Relaxed structures: Na3LiI4

Films of Na3LiI4 with (10-10) faces were cut to different thicknesses. Each has the bulk's composition, and bare surfaces. Indices refer to the conventional cell of the ordered crystal (R-3m). The in-plane lattice was held at the bulk's, and all atoms relaxed.

The (10-10) surface of Na3LiI4 (R-3m), 3.9 Å film, relaxed in PBE:
24
Lattice="44.6453 0 0 0 4.5166 0 0 0 15.6076" pbc="T T F"
I 19.937 2.258 6.014
I 30.459 2.258 5.969
I 8.783 2.258 6.101
I 42.235 2.258 6.147
Na 33.28 2.258 6.575
Na 11.569 2.258 6.795
Na 22.67 2.258 6.919
Li 0 2.258 7.001
I 35.113 0 7.542
Na 18.576 0 7.698
I 1.417 0 7.841
Na 7.441 0 7.804
I 13.465 0 7.766
Li 29.764 0 7.804
Na 40.951 0 7.91
I 24.414 0 8.065
Li 14.882 2.258 8.607
Na 36.857 2.258 8.689
Na 3.312 2.258 8.813
Na 26.247 2.258 9.032
I 6.099 2.258 9.507
I 17.292 2.258 9.46
I 29.068 2.258 9.639
I 39.59 2.258 9.594

The (10-10) surface of Na3LiI4 (R-3m), 5.2 Å film, relaxed in PBE:
32
Lattice="44.6453 0 0 0 4.5166 0 0 0 16.9115" pbc="T T F"
I 30.859 2.258 6.386
I 6.301 2.258 6.55
I 36.189 0 6.629
I 25.687 0 6.679
I 13.91 0 6.839
Na 27.762 2.258 6.753
I 1.219 0 7.128
Na 3.297 2.258 7.074
Na 38.247 2.258 7.063
I 41.293 2.258 7.282
Li 15.229 2.258 7.422
I 20.449 2.258 7.429
Na 33.762 2.258 7.505
Na 9.182 2.258 7.597
Na 23.487 2.258 8.058
Li 30.701 0 8.217
Li 43.708 2.258 8.694
Na 6.276 0 8.854
Na 20.582 0 9.315
Na 40.646 0 9.406
I 9.315 0 9.482
Li 14.534 0 9.489
I 33.116 0 9.629
Na 26.466 0 9.838
Na 36.162 0 9.848
I 28.545 2.258 9.783
I 15.854 2.258 10.073
Na 2.002 0 10.158
I 4.076 2.258 10.233
I 38.22 2.258 10.282
I 23.463 0 10.362
I 43.55 0 10.525

The (10-10) surface of Na3LiI4 (R-3m), 6.5 Å film, relaxed in PBE:
40
Lattice="44.6453 0 0 0 4.5166 0 0 0 18.2153" pbc="T T F"
Li 14.381 2.258 6.075
I 21.582 2.258 6.123
Na 35.613 2.258 6.182
Na 6.166 2.258 6.292
I 12.95 0 6.546
Na 19.724 0 6.608
I 16.936 2.258 6.628
I 38.42 2.258 7.12
I 33.984 0 7.215
I 42.874 2.258 7.249
I 4.612 0 7.35
I 8.946 2.258 7.351
Na 40.818 0 7.784
I 29.948 2.258 8.222
Li 15.276 0 8.288
I 24.918 0 8.423
Na 26.815 2.258 8.367
Na 11.738 2.258 8.872
Na 7.568 0 9.081
Na 37.077 0 9.134
Li 0 2.258 9.108
Na 22.323 2.258 9.108
Na 32.907 2.258 9.343
I 19.727 0 9.793
Na 17.83 2.258 9.848
Li 29.37 0 9.927
I 14.697 2.258 9.993
Na 3.827 0 10.431
I 40.033 0 10.865
I 35.7 2.258 10.864
I 10.661 0 11.001
I 1.772 2.258 10.966
I 6.225 2.258 11.096
Na 24.921 0 11.607
I 27.709 2.258 11.587
I 31.695 0 11.67
Na 38.48 2.258 11.923
Na 9.032 2.258 12.033
I 23.063 2.258 12.092
Li 30.264 2.258 12.14
